Relaxed structures: Hf3N

Films of Hf3N with (11-20) faces were cut to different thicknesses. Each has the bulk's composition, and bare surfaces. The in-plane lattice was held at the bulk's, and all atoms relaxed.

Hf3N (P6322), relaxed in r2SCAN:
{"group": "P6_322", "cell": {"a": 5.563, "c": 5.186}, "sites": [["Hf", "6g", 0, 0.3463, 0.5], ["N", "2d", "1/3", "2/3", 0.75]]}

The (11-20) surface of Hf3N (P6322), 5.5 Å film, relaxed in r2SCAN:
16
Lattice="5.1852 0 0 0 9.6357 0 0 0 17.6662" pbc="T T F"
Hf 0 0 6.702
Hf 4.962 3.248 6.804
Hf 0.224 6.388 6.804
N 1.098 1.716 7.277
N 4.087 7.92 7.277
Hf 2.593 0 8.241
Hf 2.392 3.165 8.396
Hf 2.793 6.471 8.396
Hf 4.985 1.653 9.27
Hf 0.2 7.983 9.27
Hf 0 4.818 9.425
N 3.691 3.102 10.389
N 1.494 6.534 10.389
Hf 2.369 1.57 10.862
Hf 2.816 8.066 10.862
Hf 2.593 4.818 10.964

The (11-20) surface of Hf3N (P6322), 5.5 Å film, relaxed in PBEsol:
16
Lattice="5.1573 0 0 0 9.5565 0 0 0 17.6662" pbc="T T F"
Hf 0 0 6.776
Hf 5.056 3.173 6.786
Hf 0.101 6.383 6.786
N 1.209 1.632 7.341
N 3.948 7.924 7.341
Hf 2.579 0 8.328
Hf 2.492 3.095 8.359
Hf 2.665 6.461 8.359
Hf 5.071 1.683 9.308
Hf 0 4.778 9.338
Hf 0.087 7.874 9.308
N 3.788 3.146 10.326
N 1.369 6.41 10.326
Hf 2.477 1.605 10.88
Hf 2.579 4.778 10.891
Hf 2.68 7.951 10.88

The (11-20) surface of Hf3N (P6322), 8.3 Å film, relaxed in r2SCAN:
24
Lattice="5.1852 0 0 0 9.6357 0 0 0 20.4249" pbc="T T F"
Hf 0 0 6.688
Hf 5.176 3.137 6.713
Hf 0.009 6.498 6.713
N 1.27 1.646 7.318
N 3.915 7.99 7.318
Hf 2.593 0 8.101
Hf 2.581 3.145 8.419
Hf 2.604 6.49 8.419
Hf 5.175 1.614 9.297
Hf 0 4.818 9.285
Hf 0.01 8.021 9.297
N 3.889 3.183 10.212
N 1.296 6.452 10.212
Hf 2.602 1.614 11.127
Hf 2.593 4.818 11.14
Hf 2.583 8.021 11.127
Hf 0.012 3.145 12.006
Hf 5.173 6.49 12.006
Hf 0 0 12.324
N 1.323 1.646 13.107
N 3.862 7.99 13.107
Hf 2.593 0 13.737
Hf 2.602 3.137 13.712
Hf 2.583 6.498 13.712

The (11-20) surface of Hf3N (P6322), 8.3 Å film, relaxed in PBEsol:
24
Lattice="5.1573 0 0 0 9.5565 0 0 0 20.4249" pbc="T T F"
Hf 0 0 6.722
Hf 5.132 3.129 6.761
Hf 0.026 6.427 6.761
N 1.272 1.633 7.356
N 3.886 7.923 7.356
Hf 2.579 0 8.121
Hf 2.564 3.114 8.423
Hf 2.594 6.443 8.423
Hf 5.147 1.603 9.314
Hf 0 4.778 9.294
Hf 0.01 7.954 9.314
N 3.868 3.167 10.212
N 1.289 6.389 10.212
Hf 2.589 1.603 11.111
Hf 2.579 4.778 11.131
Hf 2.569 7.954 11.111
Hf 0.015 3.114 12.002
Hf 5.142 6.443 12.002
Hf 0 0 12.304
N 1.307 1.633 13.069
N 3.85 7.923 13.069
Hf 2.579 0 13.703
Hf 2.604 3.129 13.664
Hf 2.553 6.427 13.664

The (11-20) surface of Hf3N (P6322), 11.0 Å film, relaxed in r2SCAN:
32
Lattice="5.1852 0 0 0 9.6357 0 0 0 23.1837" pbc="T T F"
Hf 0 0 6.685
Hf 5.174 3.135 6.692
Hf 0.011 6.501 6.692
N 1.273 1.634 7.306
N 3.912 8.002 7.306
Hf 2.593 0 8.122
Hf 2.576 3.141 8.393
Hf 2.61 6.495 8.393
Hf 5.154 1.644 9.279
Hf 0 4.818 9.265
Hf 0.031 7.992 9.279
N 3.869 3.188 10.2
N 1.316 6.447 10.2
Hf 2.593 4.818 11.018
Hf 2.558 1.64 11.158
Hf 2.628 7.996 11.158
Hf 5.15 3.178 12.025
Hf 0.035 6.457 12.025
Hf 0 0 12.165
N 1.277 1.63 12.983
N 3.909 8.006 12.983
Hf 2.593 0 13.918
Hf 2.562 3.174 13.904
Hf 2.624 6.462 13.904
Hf 5.168 1.677 14.79
Hf 0.017 7.959 14.79
Hf 0 4.818 15.061
N 3.866 3.184 15.877
N 1.32 6.452 15.877
Hf 2.581 1.683 16.492
Hf 2.593 4.818 16.498
Hf 2.604 7.952 16.492

The (11-20) surface of Hf3N (P6322), 11.0 Å film, relaxed in PBEsol:
32
Lattice="5.1573 0 0 0 9.5565 0 0 0 23.1837" pbc="T T F"
Hf 0 0 6.734
Hf 5.127 3.131 6.753
Hf 0.03 6.425 6.753
N 1.272 1.624 7.35
N 3.885 7.932 7.35
Hf 2.579 0 8.147
Hf 2.557 3.109 8.414
Hf 2.6 6.447 8.414
Hf 5.133 1.628 9.306
Hf 0 4.778 9.289
Hf 0.024 7.929 9.306
N 3.854 3.165 10.216
N 1.303 6.391 10.216
Hf 2.579 4.778 11.027
Hf 2.549 1.624 11.155
Hf 2.609 7.932 11.155
Hf 5.127 3.154 12.029
Hf 0.03 6.402 12.029
Hf 0 0 12.156
N 1.276 1.613 12.968
N 3.882 7.944 12.968
Hf 2.579 0 13.894
Hf 2.555 3.151 13.878
Hf 2.603 6.406 13.878
Hf 5.136 1.669 14.77
Hf 0.022 7.888 14.77
Hf 0 4.778 15.037
N 3.851 3.154 15.833
N 1.306 6.403 15.833
Hf 2.549 1.647 16.43
Hf 2.579 4.778 16.45
Hf 2.609 7.909 16.43

The (11-20) surface of Hf3N (P6322), 13.8 Å film, relaxed in r2SCAN:
40
Lattice="5.1852 0 0 0 9.6357 0 0 0 25.9424" pbc="T T F"
Hf 0 0 6.665
Hf 5.175 3.134 6.684
Hf 0.01 6.502 6.684
N 1.271 1.637 7.293
N 3.915 7.999 7.293
Hf 2.593 0 8.096
Hf 2.574 3.15 8.386
Hf 2.611 6.485 8.386
Hf 5.152 1.646 9.264
Hf 0 4.818 9.259
Hf 0.033 7.99 9.264
N 3.873 3.195 10.192
N 1.312 6.44 10.192
Hf 2.593 4.818 11.034
Hf 2.566 1.643 11.138
Hf 2.619 7.993 11.138
Hf 5.174 3.15 12.007
Hf 0.011 6.486 12.007
Hf 0 0 12.138
N 1.296 1.62 12.971
N 3.889 8.015 12.971
Hf 2.593 0 13.804
Hf 2.604 3.15 13.936
Hf 2.581 6.486 13.936
Hf 0.027 1.643 14.804
Hf 5.159 7.993 14.804
Hf 0 4.818 14.908
N 3.905 3.195 15.751
N 1.281 6.44 15.751
Hf 2.626 1.646 16.678
Hf 2.593 4.818 16.683
Hf 2.56 7.99 16.678
Hf 0.018 3.15 17.557
Hf 5.167 6.485 17.557
Hf 0 0 17.846
N 1.322 1.637 18.649
N 3.863 7.999 18.649
Hf 2.593 0 19.278
Hf 2.602 3.134 19.259
Hf 2.583 6.502 19.259

The (11-20) surface of Hf3N (P6322), 13.8 Å film, relaxed in PBEsol:
40
Lattice="5.1573 0 0 0 9.5565 0 0 0 25.9424" pbc="T T F"
Hf 0 0 6.724
Hf 5.128 3.132 6.754
Hf 0.03 6.425 6.754
N 1.27 1.625 7.352
N 3.887 7.931 7.352
Hf 2.579 0 8.133
Hf 2.558 3.114 8.413
Hf 2.599 6.443 8.413
Hf 5.132 1.63 9.303
Hf 0 4.778 9.291
Hf 0.026 7.927 9.303
N 3.855 3.173 10.216
N 1.302 6.383 10.216
Hf 2.554 1.628 11.148
Hf 2.579 4.778 11.051
Hf 2.603 7.929 11.148
Hf 5.145 3.128 12.019
Hf 0.012 6.428 12.019
Hf 0 0 12.142
N 1.289 1.609 12.971
N 3.868 7.948 12.971
Hf 2.579 0 13.801
Hf 2.591 3.128 13.923
Hf 2.566 6.428 13.923
Hf 0.025 1.628 14.795
Hf 5.133 7.929 14.795
Hf 0 4.778 14.891
N 3.881 3.173 15.727
N 1.277 6.383 15.727
Hf 2.604 1.63 16.639
Hf 2.553 7.927 16.639
Hf 2.579 4.778 16.652
Hf 0.021 3.114 17.529
Hf 5.137 6.443 17.529
Hf 0 0 17.809
N 1.309 1.625 18.59
N 3.849 7.931 18.59
Hf 2.579 0 19.219
Hf 2.608 3.132 19.188
Hf 2.549 6.425 19.188
